Relaxed structures from a DFT study of In on Ge's site in GeO2 (P3121)

They can include metastable forms and reference structures, such as a clean host or a free molecule. Learned potentials proposed many of the starting structures, and made any amorphous part.

A periodic cell (Ge23InO48, charge -1), relaxed in r2SCAN:
72
Lattice="-4.9875 -8.6387 0 -9.9751 0 0 0 0 -11.3487" pbc="T T T"
Ge -11.045 -2.056 -11.277
O -6.703 -0.197 -11.082
O -4.334 -4.495 -10.975
O -9.253 -4.732 -10.801
O -1.641 -0.452 -10.83
O -8.692 -7.329 -9.957
O -4.103 -7.071 -9.953
O -11.374 -3.182 -9.953
O -6.297 -2.786 -9.987
In -12.899 -8.629 -9.451
Ge -7.628 -8.63 -9.455
Ge -5.301 -4.162 -9.53
Ge -10.294 -4.467 -9.391
O -6.374 -5.452 -8.967
O -9.09 -1.553 -8.951
O -3.699 -1.297 -8.955
O -11.278 -5.852 -8.933
O -6.617 -8.174 -8.088
O -4.266 -3.894 -8.116
O -11.634 -8.447 -7.864
O -9.338 -4.131 -7.941
Ge -6.038 -6.572 -7.642
Ge -8.71 -2.516 -7.562
Ge -3.609 -2.363 -7.561
Ge -11.041 -6.868 -7.482
O -4.365 -6.833 -7.145
O -7.002 -2.703 -7.113
O -9.329 -6.97 -7.049
O -1.958 -2.646 -7.023
O -6.849 -5.984 -6.173
O -4.492 -1.67 -6.2
O -11.84 -6.055 -6.106
O -9.406 -1.83 -6.074
Ge -6.183 -1.915 -5.765
Ge -13.537 -6.235 -5.686
Ge -8.52 -6.231 -5.676
Ge -11.089 -1.995 -5.612
O -4.174 -4.657 -5.197
O -6.8 -0.378 -5.181
O -1.719 -0.403 -5.171
O -9.192 -4.696 -5.135
O -13.839 -7.328 -4.323
O -8.719 -7.282 -4.265
O -6.293 -2.969 -4.34
O -11.298 -3.062 -4.223
Ge -5.234 -4.271 -3.834
Ge -7.812 -0.01 -3.789
Ge -2.73 0 -3.782
Ge -10.227 -4.378 -3.739
O -6.301 -5.592 -3.354
O -3.741 -1.353 -3.308
O -11.281 -5.688 -3.24
O -8.855 -1.324 -3.245
O -11.761 -8.283 -2.415
O -6.718 -8.24 -2.384
O -9.196 -3.99 -2.354
O -4.229 -3.937 -2.419
Ge -6.108 -6.647 -1.952
Ge -8.568 -2.415 -1.878
Ge -3.555 -2.4 -1.89
Ge -11.175 -6.74 -1.812
O -4.428 -6.816 -1.483
O -6.871 -2.606 -1.459
O -9.487 -6.978 -1.36
O -1.886 -2.647 -1.391
O -6.956 -5.98 -0.552
O -11.995 -5.949 -0.467
O -4.371 -1.649 -0.526
O -9.372 -1.804 -0.426
Ge -6.081 -1.769 -0.092
Ge -8.605 -6.267 -0.009
Ge -3.725 -6.12 -0.002

A periodic cell (Ge23InO48, charge +1), relaxed in r2SCAN:
72
Lattice="-4.9875 -8.6387 0 -9.9751 0 0 0 0 -11.3487" pbc="T T T"
Ge -11.164 -2.098 -11.319
O -4.326 -4.48 -10.969
Ge -5.952 -1.71 -10.984
O -9.024 -4.629 -10.761
O -1.416 -0.481 -10.574
O -6.672 -0.13 -10.187
O -8.725 -7.412 -10.066
O -11.396 -3.273 -10.041
O -13.877 -6.943 -9.928
In -9.047 -0.252 -9.933
O -6.189 -2.876 -9.72
Ge -10.164 -4.394 -9.423
Ge -5.214 -4.328 -9.444
Ge -2.71 -0.021 -9.405
O -11.137 -5.868 -9.255
O -6.364 -5.565 -8.95
O -9.038 -1.989 -9.044
O -3.737 -1.379 -8.979
O -6.621 -0.02 -8.697
O -6.67 -8.239 -8.051
O -4.127 -4.047 -8.073
Ge -11.059 -6.997 -7.935
O -9.385 -4.257 -7.835
Ge -3.59 -2.452 -7.558
Ge -6.199 -6.617 -7.533
Ge -8.697 -2.652 -7.455
O -9.46 -7.163 -7.169
O -4.547 -6.96 -7.063
O -7.002 -2.783 -7.004
O -1.92 -2.601 -7.034
O -11.919 -6.373 -6.508
O -7.1 -5.973 -6.184
O -4.485 -1.756 -6.215
O -9.427 -1.689 -6.157
Ge -13.525 -6.295 -5.783
Ge -8.791 -6.271 -5.765
Ge -6.137 -2.027 -5.667
Ge -1.131 -1.848 -5.639
O -9.287 -4.657 -5.216
O -4.071 -4.694 -5.211
O -6.726 -0.43 -5.22
O -1.82 -0.292 -5.195
O -13.651 -7.258 -4.308
O -8.904 -7.272 -4.304
O -6.234 -3.05 -4.234
O -11.205 -2.84 -4.182
Ge -12.626 -8.584 -3.788
Ge -7.83 -8.57 -3.795
Ge -5.127 -4.357 -3.819
Ge -10.145 -4.175 -3.747
O -6.159 -5.707 -3.364
O -11.222 -5.496 -3.316
O -3.884 -1.267 -3.288
O -8.689 -1.234 -3.199
O -11.641 -8.156 -2.384
O -6.818 -8.246 -2.373
O -4.28 -3.885 -2.332
O -9.11 -3.819 -2.327
Ge -6.056 -6.723 -1.933
Ge -11.059 -6.559 -1.927
Ge -3.72 -2.282 -1.86
Ge -8.491 -2.255 -1.787
O -4.396 -6.979 -1.381
O -9.396 -6.801 -1.41
O -2.016 -2.523 -1.433
O -6.883 -2.175 -1.078
O -11.933 -5.834 -0.578
O -6.841 -6.019 -0.51
O -9.474 -1.639 -0.407
O -4.367 -1.486 -0.385
Ge -3.624 -6.044 -0.068
Ge -8.514 -6.205 -0.008

A periodic cell (Ge23InO48, charge +1, atomic moments summing to 1.7 μB), relaxed in r2SCAN:
72
Lattice="-4.9875 -8.6387 0 -9.9751 0 0 0 0 -11.3487" pbc="T T T"
Ge -11.049 -2.038 -11.294
O -6.632 -0.239 -11.062
O -4.334 -4.491 -10.931
O -9.248 -4.73 -10.826
O -1.629 -0.436 -10.821
O -14.077 -7.11 -10.052
O -8.723 -7.339 -9.959
O -6.298 -2.777 -9.96
O -11.355 -3.149 -9.948
In -12.88 -8.637 -9.461
Ge -7.651 -8.636 -9.458
Ge -5.311 -4.169 -9.481
Ge -10.301 -4.467 -9.436
O -11.287 -5.856 -8.955
O -6.365 -5.484 -8.964
O -3.727 -1.302 -8.96
O -9.089 -1.526 -8.859
O -6.625 -8.196 -8.09
O -4.255 -3.909 -8.092
O -9.314 -4.146 -7.991
O -11.621 -8.401 -7.859
Ge -6.062 -6.597 -7.619
Ge -3.595 -2.367 -7.563
Ge -11.003 -6.783 -7.462
Ge -8.698 -2.579 -7.481
O -4.361 -6.855 -7.176
O -6.983 -2.683 -7.092
O -9.309 -6.943 -7.044
O -1.937 -2.639 -7.042
O -6.837 -5.984 -6.151
O -4.473 -1.67 -6.198
O -11.861 -6.03 -6.113
O -9.426 -1.797 -6.073
Ge -13.563 -6.229 -5.699
Ge -6.141 -1.938 -5.721
Ge -8.507 -6.221 -5.643
Ge -1.152 -1.967 -5.611
O -9.192 -4.671 -5.156
O -4.218 -4.662 -5.218
O -6.778 -0.372 -5.188
O -1.739 -0.371 -5.184
O -13.824 -7.326 -4.33
O -6.286 -2.966 -4.294
O -8.746 -7.276 -4.248
O -11.303 -3.037 -4.222
Ge -7.737 -8.636 -3.784
Ge -10.222 -4.349 -3.752
Ge -5.23 -4.29 -3.815
Ge -7.8 -0.002 -3.782
O -11.276 -5.673 -3.274
O -6.311 -5.6 -3.339
O -3.753 -1.361 -3.323
O -8.833 -1.318 -3.235
O -11.768 -8.268 -2.374
O -6.731 -8.263 -2.381
O -9.205 -3.981 -2.351
O -4.194 -3.967 -2.416
Ge -6.14 -6.67 -1.951
Ge -8.574 -2.415 -1.866
Ge -3.515 -2.415 -1.928
Ge -11.132 -6.7 -1.845
O -4.44 -6.843 -1.489
O -6.871 -2.616 -1.453
O -9.462 -6.969 -1.372
O -1.847 -2.652 -1.414
O -11.972 -5.958 -0.472
O -6.928 -6.001 -0.52
O -4.32 -1.695 -0.528
O -9.347 -1.79 -0.389
Ge -3.712 -6.059 -0.081
Ge -6.012 -1.857 -0.108
Ge -8.588 -6.273 -0.006

A periodic cell (Ge23InO48, charge +3, atomic moments summing to 1.7 μB), relaxed in r2SCAN:
72
Lattice="-4.9875 -8.6387 0 -9.9751 0 0 0 0 -11.3487" pbc="T T T"
Ge -11 -2.106 -11.269
O -6.682 -0.344 -11.177
O -9.317 -4.768 -10.846
O -4.056 -4.599 -10.765
O -1.701 -0.524 -10.846
O -8.771 -7.441 -10.048
O -6.337 -2.956 -10.043
O -11.274 -3.122 -9.841
In -10.721 -8.334 -9.578
O -13.784 -8.081 -9.581
Ge -5.308 -4.285 -9.548
Ge -10.284 -4.51 -9.393
Ge -2.61 -0.041 -9.446
O -9.24 -0.54 -9.224
O -6.248 -5.71 -9.102
O -11.124 -6.021 -8.941
O -3.94 -1.131 -8.929
O -9.163 -4.19 -8.068
O -4.416 -3.875 -8.08
O -6.721 -8.217 -8.011
O -11.582 -8.414 -7.769
Ge -6.048 -6.63 -7.607
Ge -3.793 -2.327 -7.578
Ge -11.16 -6.806 -7.263
O -2.101 -2.534 -7.16
O -4.389 -6.807 -7.08
O -9.424 -6.929 -6.921
O -7.025 -2.874 -6.765
Ge -8.719 -3.255 -6.693
O -6.875 -5.903 -6.211
O -9.582 -1.832 -6.187
O -4.545 -1.598 -6.168
O -11.978 -5.803 -6.1
Ge -1.312 -1.895 -5.727
Ge -8.481 -6.264 -5.631
Ge -3.674 -6.141 -5.615
Ge -6.168 -1.869 -5.574
O -9.117 -4.535 -5.313
O -6.888 -0.321 -5.182
O -1.834 -0.303 -5.216
O -4.25 -4.56 -5.088
O -11.426 -3.018 -4.357
O -13.881 -7.222 -4.237
O -8.692 -7.169 -4.142
O -6.2 -2.823 -4.067
Ge -10.287 -4.244 -3.866
Ge -12.873 -8.594 -3.773
Ge -7.759 -8.626 -3.759
Ge -5.292 -4.269 -3.712
O -11.122 -5.744 -3.548
O -6.37 -5.571 -3.272
O -3.759 -1.381 -3.295
O -8.89 -1.312 -3.272
O -9.249 -3.982 -2.487
O -6.728 -8.313 -2.363
O -11.777 -8.243 -2.443
O -4.135 -4.042 -2.229
Ge -11.056 -6.701 -2.054
Ge -6.171 -6.714 -1.934
Ge -8.61 -2.429 -1.933
Ge -3.501 -2.324 -1.837
O -4.477 -6.8 -1.452
O -6.929 -2.774 -1.523
O -9.473 -7.045 -1.379
O -1.868 -2.724 -1.361
Ge -3.653 -5.368 -0.901
O -11.922 -5.726 -0.837
O -6.945 -6.023 -0.503
O -4.413 -1.8 -0.461
O -9.34 -1.887 -0.421
Ge -6.167 -1.971 -0.163
Ge -8.614 -6.254 -0.064

A periodic cell (Ge23InO48, atomic moments summing to 0.8 μB), relaxed in r2SCAN:
72
Lattice="-4.9875 -8.6387 0 -9.9751 0 0 0 0 -11.3487" pbc="T T T"
Ge -11.049 -2.044 -11.293
O -6.677 -0.22 -11.085
O -4.347 -4.482 -10.963
O -9.251 -4.728 -10.826
O -1.64 -0.443 -10.837
O -8.706 -7.331 -9.965
O -4.112 -7.076 -9.998
O -11.364 -3.161 -9.957
O -6.292 -2.76 -9.968
In -12.915 -8.617 -9.465
Ge -7.636 -8.629 -9.464
Ge -5.304 -4.154 -9.506
Ge -10.293 -4.458 -9.423
O -11.275 -5.85 -8.954
O -6.371 -5.455 -8.97
O -3.708 -1.295 -8.958
O -9.075 -1.537 -8.926
O -6.616 -8.178 -8.102
O -4.258 -3.896 -8.106
O -9.325 -4.133 -7.974
O -11.628 -8.411 -7.88
Ge -6.044 -6.58 -7.642
Ge -3.595 -2.361 -7.563
Ge -11.009 -6.812 -7.48
Ge -8.7 -2.538 -7.541
O -4.358 -6.841 -7.167
O -9.313 -6.964 -7.05
O -6.987 -2.688 -7.113
O -1.944 -2.649 -7.034
O -6.836 -5.981 -6.172
O -4.481 -1.666 -6.203
O -11.846 -6.051 -6.112
O -9.406 -1.816 -6.083
Ge -13.549 -6.236 -5.697
Ge -8.502 -6.231 -5.665
Ge -6.159 -1.935 -5.746
Ge -11.093 -1.989 -5.617
O -9.195 -4.695 -5.153
O -4.188 -4.661 -5.21
O -6.782 -0.376 -5.191
O -1.719 -0.396 -5.184
O -13.828 -7.332 -4.332
O -8.722 -7.287 -4.264
O -6.288 -2.974 -4.321
O -11.297 -3.057 -4.229
Ge -10.226 -4.376 -3.754
Ge -5.23 -4.288 -3.83
Ge -7.805 -0.011 -3.792
Ge -2.731 -0.008 -3.792
O -6.306 -5.605 -3.361
O -11.285 -5.689 -3.263
O -3.743 -1.363 -3.325
O -8.84 -1.331 -3.254
O -11.779 -8.282 -2.382
O -6.72 -8.258 -2.389
O -9.2 -3.996 -2.362
O -4.215 -3.955 -2.421
Ge -6.122 -6.663 -1.962
Ge -8.578 -2.423 -1.883
Ge -3.535 -2.411 -1.917
Ge -11.165 -6.718 -1.828
O -4.434 -6.825 -1.494
O -6.877 -2.617 -1.461
O -9.488 -6.979 -1.365
O -1.869 -2.656 -1.406
O -6.949 -5.988 -0.553
O -11.994 -5.957 -0.466
O -4.349 -1.666 -0.54
O -9.362 -1.799 -0.422
Ge -6.045 -1.824 -0.112
Ge -8.599 -6.269 -0.017
Ge -3.735 -6.085 -0.042

A periodic cell (Ge23InO48, charge +2, atomic moments summing to 0.9 μB), relaxed in r2SCAN:
72
Lattice="-4.9875 -8.6387 0 -9.9751 0 0 0 0 -11.3487" pbc="T T T"
Ge -13.67 -6.875 -11.155
O -9.225 -4.674 -10.893
O -6.841 -0.722 -10.822
O -1.664 -0.373 -10.844
O -4.052 -5.316 -10.48
O -6.29 -3.405 -10.199
O -11.413 -3.05 -10.113
O -8.752 -7.367 -10.025
In -10.819 -7.912 -9.885
O -13.819 -7.97 -9.49
Ge -10.22 -4.187 -9.507
O -8.851 -0.696 -9.456
Ge -5.255 -4.562 -9.416
Ge -2.645 -0.042 -9.427
O -3.901 -1.198 -8.968
O -6.361 -5.812 -8.862
O -10.968 -5.674 -8.886
O -9.176 -3.383 -8.357
O -4.332 -3.921 -8.063
O -6.691 -8.351 -7.982
O -11.593 -8.099 -8.019
Ge -8.621 -1.842 -7.747
Ge -3.709 -2.351 -7.599
Ge -6.114 -6.774 -7.4
Ge -11.042 -6.611 -7.297
O -6.981 -2.234 -7.288
O -2.004 -2.555 -7.181
O -4.407 -6.9 -6.996
O -9.33 -6.818 -6.949
O -9.548 -1.346 -6.345
O -4.482 -1.665 -6.175
O -6.867 -6.013 -6.001
O -11.932 -5.841 -6.004
Ge -1.19 -1.85 -5.774
Ge -6.179 -1.827 -5.746
Ge -3.65 -6.168 -5.577
Ge -8.547 -6.185 -5.503
O -4.298 -4.597 -5.164
O -6.789 -0.261 -5.219
O -1.867 -0.319 -5.218
O -9.321 -4.656 -5.127
O -6.453 -2.996 -4.436
O -11.312 -2.926 -4.372
O -13.801 -7.227 -4.17
O -8.826 -7.246 -4.123
Ge -12.775 -8.61 -3.791
Ge -10.364 -4.276 -3.75
Ge -5.373 -4.25 -3.808
Ge -2.826 -0.009 -3.77
O -8.819 -1.323 -3.352
O -6.299 -5.665 -3.273
O -3.908 -1.315 -3.308
O -11.434 -5.526 -3.039
O -11.695 -8.314 -2.42
O -6.776 -8.318 -2.373
O -9.299 -3.955 -2.384
O -4.37 -3.94 -2.383
Ge -8.602 -2.398 -1.967
Ge -6.06 -6.779 -1.934
Ge -3.646 -2.402 -1.948
Ge -11.119 -6.773 -1.838
O -6.92 -2.728 -1.57
O -1.943 -2.594 -1.549
O -4.438 -7.243 -1.34
O -9.465 -7.001 -1.273
O -6.817 -6.07 -0.479
O -4.412 -1.829 -0.456
O -9.42 -1.741 -0.541
O -11.904 -6.692 -0.151
Ge -6.111 -2.181 -0.1
Ge -1.135 -1.951 -0.127
Ge -8.497 -6.172 -0.048

A periodic cell (Ge53InO108, charge -1), relaxed in r2SCAN:
162
Lattice="7.4813 -4.3193 -11.3487 0 8.6387 -11.3487 7.4813 4.3193 11.3487" pbc="T T T"
O 8.052 2.507 -17.424
Ge 6.359 2.377 -16.997
O 5.728 3.954 -16.55
O 6.118 1.325 -15.599
O 3.705 5.671 -15.645
O 8.672 5.663 -15.641
Ge 7.183 0.003 -15.134
Ge 4.732 4.337 -15.141
Ge 9.701 4.331 -15.118
O 6.209 7.288 -14.687
O 8.638 3.023 -14.616
O 11.184 7.298 -14.628
O 5.777 4.679 -13.76
O 8.193 0.391 -13.741
O 10.724 4.687 -13.721
Ge 6.409 6.248 -13.27
Ge 8.82 1.952 -13.224
Ge 11.39 6.239 -13.228
O 3.109 5.993 -12.79
O 8.088 6.022 -12.779
O 5.528 1.731 -12.748
O 5.613 6.943 -11.869
O 8.005 2.695 -11.844
O 10.568 6.937 -11.827
Ge 8.765 -1.799 -11.368
Ge 6.332 2.455 -11.35
Ge 8.884 6.719 -11.365
Ge 3.905 6.818 -11.42
Ge 11.331 2.331 -11.319
O 3.292 8.386 -11.065
O 8.145 -0.182 -10.958
O 5.682 4.024 -10.899
O 8.263 8.288 -10.866
O 10.728 3.915 -10.84
O 13.267 8.219 -10.846
O 8.381 -2.743 -9.97
O 13.578 5.532 -9.969
O 8.691 5.667 -9.959
O 3.688 5.769 -9.989
O 11.119 1.263 -9.928
O 6.133 1.434 -9.924
Ge 7.181 0.079 -9.498
Ge 9.715 4.329 -9.459
Ge 4.676 4.408 -9.495
In 2.067 8.645 -9.459
Ge 7.249 8.645 -9.46
Ge 12.263 8.644 -9.46
O 6.099 -1.201 -8.952
O 8.656 3.018 -8.96
O 3.638 3.069 -8.993
O 6.209 7.314 -8.983
O 0.898 7.077 -8.944
O 11.197 7.343 -8.945
O 8.206 0.394 -8.088
O 5.705 4.706 -8.087
O 10.718 4.704 -8.054
O 8.266 9.002 -8.057
O 13.271 9.069 -8.078
O 3.311 8.9 -7.867
Ge 6.41 -2.309 -7.611
Ge 8.837 1.949 -7.567
Ge 3.851 1.998 -7.603
Ge 1.283 6.127 -7.55
Ge 6.335 6.265 -7.57
Ge 11.356 6.265 -7.56
O 8.078 -2.562 -7.105
O 5.517 1.744 -7.096
O 10.506 1.699 -7.072
O 2.985 5.944 -7.085
O 8.005 6.013 -7.067
O 13.023 6.016 -7.062
O 5.585 -1.673 -6.175
O 3.009 2.645 -6.19
O 8.013 2.645 -6.168
O 13.011 2.599 -6.171
O 5.489 6.936 -6.179
O 10.513 6.952 -6.167
O 10.594 -1.67 -6.129
Ge 3.912 -1.91 -5.697
Ge 8.911 -1.91 -5.685
Ge 1.341 2.376 -5.696
Ge 6.337 2.407 -5.681
Ge 11.341 2.373 -5.67
Ge 3.802 6.701 -5.718
Ge 8.84 6.711 -5.68
O 3.241 -0.36 -5.206
O 8.269 -0.341 -5.196
O 0.712 3.935 -5.18
O 10.719 3.946 -5.183
O 5.692 3.961 -5.18
O 3.231 8.267 -5.157
O 8.204 8.275 -5.186
O 1.159 1.304 -4.305
O 6.171 1.325 -4.296
O 11.153 1.308 -4.275
O 3.64 5.659 -4.288
O 8.667 5.654 -4.275
O 6.211 10 -4.235
Ge 2.22 -0.006 -3.807
Ge 7.226 0.004 -3.814
Ge 12.214 -0.008 -3.78
Ge 4.664 4.323 -3.786
Ge 9.708 4.324 -3.786
Ge 7.225 8.643 -3.761
O 3.639 2.988 -3.285
O 8.666 2.996 -3.296
O 13.601 2.999 -3.321
O 6.169 7.323 -3.278
O 11.151 7.342 -3.297
O 8.67 11.623 -3.279
O 3.238 0.378 -2.423
O 8.207 0.373 -2.389
O 13.209 0.372 -2.37
O 5.693 4.685 -2.393
O 10.72 4.703 -2.39
O 8.267 8.986 -2.378
Ge 3.802 1.943 -1.857
Ge 8.838 1.938 -1.893
Ge 13.839 1.949 -1.92
Ge 6.336 6.241 -1.892
Ge 11.34 6.276 -1.901
Ge 8.908 10.556 -1.887
O 0.569 1.816 -1.491
O 5.488 1.71 -1.393
O 10.511 1.696 -1.403
O 3.007 6.003 -1.382
O 8.012 6.003 -1.404
O 5.581 10.321 -1.398
O 8.003 2.634 -0.504
O 13.021 2.633 -0.509
O 2.985 2.7 -0.488
O 5.516 6.904 -0.477
O 10.504 6.949 -0.499
O 8.074 11.206 -0.467
Ge 6.333 2.382 -0.002
Ge 11.354 2.384 -0.011
Ge 8.835 6.7 -0.005
Ge 6.405 10.958 0.037
O 5.701 3.942 0.511
O 10.713 3.946 0.48
O 8.204 8.255 0.515
O 6.205 1.336 1.412
O 11.198 1.308 1.375
O 8.655 5.634 1.39
Ge 4.677 4.243 1.922
Ge 9.714 4.322 1.886
Ge 7.18 8.572 1.924
O 3.686 2.885 2.419
O 8.688 2.986 2.388
O 6.132 7.217 2.353
O 5.686 4.626 3.323
O 10.731 4.734 3.265
O 8.144 8.831 3.384
Ge 3.912 1.833 3.845
Ge 8.886 1.933 3.792
Ge 6.333 6.195 3.778
O 5.62 1.712 4.294
O 10.571 1.712 4.251
O 8.006 5.954 4.271
O 8.093 2.628 5.21
Ge 6.414 2.403 5.698
O 5.779 3.971 6.188

A periodic cell (Ge53InO108, charge +1), relaxed in r2SCAN:
162
Lattice="7.4813 -4.3193 -11.3487 0 8.6387 -11.3487 7.4813 4.3193 11.3487" pbc="T T T"
O 8.001 2.576 -17.493
Ge 6.326 2.415 -16.969
O 5.75 3.999 -16.45
O 8.692 5.613 -15.71
O 6.129 1.335 -15.587
O 3.661 5.709 -15.531
Ge 9.691 4.253 -15.22
Ge 7.193 0.012 -15.121
Ge 4.717 4.375 -15.065
O 8.639 2.954 -14.677
O 11.124 7.281 -14.701
O 6.197 7.319 -14.631
O 10.706 4.634 -13.815
O 8.219 0.363 -13.724
O 5.617 4.794 -13.602
Ge 11.308 6.204 -13.324
Ge 8.842 1.943 -13.239
Ge 6.315 6.351 -13.161
O 5.559 1.715 -12.739
O 7.991 6.042 -12.715
O 3.018 6.44 -12.391
O 8.029 2.709 -11.87
O 10.56 6.876 -11.87
O 5.57 7.155 -11.744
Ge 8.788 -1.698 -11.43
Ge 6.369 2.449 -11.351
Ge 13.709 6.508 -11.291
Ge 8.887 6.684 -11.338
O 8.087 -0.15 -10.968
Ge 4.001 6.913 -10.987
O 5.715 4.014 -10.863
O 10.75 3.92 -10.837
O 8.319 8.271 -10.839
O 13.433 8.13 -10.577
O 3.309 8.501 -10.199
O 8.528 -2.619 -9.955
O 11.147 1.23 -9.993
O 13.488 5.36 -9.994
In 0.898 8.397 -9.962
O 6.145 1.456 -9.903
O 8.701 5.631 -9.935
O 3.783 5.711 -9.751
Ge 7.143 0.067 -9.479
Ge 7.281 8.606 -9.453
Ge 4.777 4.293 -9.396
Ge 9.728 4.288 -9.448
Ge 12.153 8.613 -9.399
O 6.044 -1.216 -8.96
O 8.678 2.956 -8.992
O 0.938 6.693 -9.028
O 11.152 7.247 -8.969
O 6.226 7.269 -8.985
O 3.673 3.008 -8.936
O 3.405 8.611 -8.694
O 8.211 0.335 -8.095
O 5.841 4.623 -8.028
O 10.705 4.652 -8.018
O 8.267 8.961 -8.033
O 13.148 9.083 -8.033
Ge 6.239 -2.272 -7.557
Ge 8.856 1.896 -7.59
Ge 6.396 6.226 -7.559
Ge 3.843 1.922 -7.547
Ge 1.257 5.977 -7.468
Ge 11.319 6.223 -7.526
O 5.495 10.09 -7.173
O 7.894 -2.687 -7.149
O 5.514 1.682 -7.057
O 10.525 1.666 -7.088
O 2.957 5.815 -7.03
O 8.056 6.067 -7.018
O 13.004 6.064 -7.048
O 10.485 -2.097 -6.518
O 2.992 2.615 -6.167
O 8.047 2.602 -6.192
O 13.007 2.582 -6.174
O 5.482 6.911 -6.218
O 5.476 -1.615 -6.113
O 10.533 6.979 -6.141
Ge 8.865 -2.054 -5.827
Ge 1.321 2.381 -5.67
Ge 6.382 2.37 -5.683
Ge 11.329 2.381 -5.686
Ge 3.826 6.607 -5.715
Ge 3.811 -1.875 -5.592
Ge 8.868 6.757 -5.611
O 8.315 -0.465 -5.27
O 3.167 8.188 -5.306
O 5.774 3.946 -5.186
O 0.719 3.966 -5.177
O 10.726 3.958 -5.188
O 3.168 -0.314 -5.103
O 8.295 8.337 -5.086
O 6.258 1.273 -4.309
O 11.147 1.324 -4.279
O 6.149 9.961 -4.276
O 1.158 1.409 -4.197
O 3.723 5.661 -4.234
O 8.691 5.675 -4.23
Ge 7.303 -0.071 -3.863
Ge 12.177 -0.029 -3.833
Ge 4.779 4.332 -3.783
Ge 9.729 4.33 -3.776
Ge 2.207 0.101 -3.682
Ge 7.273 8.73 -3.7
O 3.742 2.985 -3.336
O 8.679 2.997 -3.311
O 13.622 2.999 -3.301
O 11.164 7.345 -3.259
O 6.254 7.379 -3.227
O 8.66 11.727 -3.153
O 8.303 0.32 -2.457
O 13.221 0.326 -2.441
O 5.779 4.704 -2.378
O 10.745 4.691 -2.375
O 3.19 0.461 -2.256
O 8.269 9.144 -2.271
Ge 8.89 1.896 -1.949
Ge 13.834 1.903 -1.941
Ge 3.873 2.039 -1.86
Ge 6.408 6.266 -1.867
Ge 11.364 6.261 -1.877
Ge 8.895 10.702 -1.749
O 10.569 1.688 -1.462
O 5.517 10.343 -1.459
O 0.542 1.696 -1.4
O 5.527 1.734 -1.36
O 3.038 6.034 -1.417
O 8.081 6.045 -1.377
O 2.992 2.83 -0.55
O 13.044 2.525 -0.484
O 8.098 2.551 -0.511
O 5.55 6.926 -0.474
O 10.562 6.949 -0.459
O 7.913 11.323 -0.369
Ge 6.433 2.374 0.011
Ge 11.352 2.36 -0.035
Ge 3.876 6.668 0.002
Ge 8.896 6.699 0.045
O 10.756 3.918 0.509
O 5.873 3.964 0.512
O 8.267 8.255 0.586
O 11.13 1.234 1.315
O 6.219 1.281 1.39
O 8.699 5.612 1.421
Ge 4.752 4.256 1.846
Ge 9.731 4.276 1.905
Ge 7.174 8.485 1.96
O 3.76 2.826 2.145
O 6.164 7.09 2.342
O 8.689 2.938 2.376
O 5.647 4.557 3.337
O 10.718 4.662 3.316
Ge 3.902 1.635 3.415
O 8.048 8.706 3.49
Ge 8.829 1.916 3.812
Ge 6.328 6.116 3.809
O 10.495 1.729 4.351
O 7.983 5.863 4.355
O 7.905 2.584 5.152
Ge 6.223 2.276 5.58
O 5.579 3.851 6.052
